Relaxed structures: PdNb2S6

In a sheet of PdNb2S6, every S atom was replaced by Se or Te. Each began in the structure of PdNb2S6, and the atoms and the in-plane lattice relaxed within its symmetry.

A sheet of PdNb2Te6, relaxed in PBEsol (GPAW):
9
Lattice="-9.9806 -0.0093 0 0.616 -3.4428 0 0 0 17.2119" pbc="T T F"
Te -7.897 -3.189 6.454
Te -2.016 -0.361 6.977
Te -4.682 -2.614 7.177
Nb -6.927 -1.239 8.199
Pd 0 0 8.606
Nb -2.438 -2.213 9.013
Te -4.682 -0.838 10.035
Te -7.349 -3.091 10.235
Te -1.468 -0.263 10.758
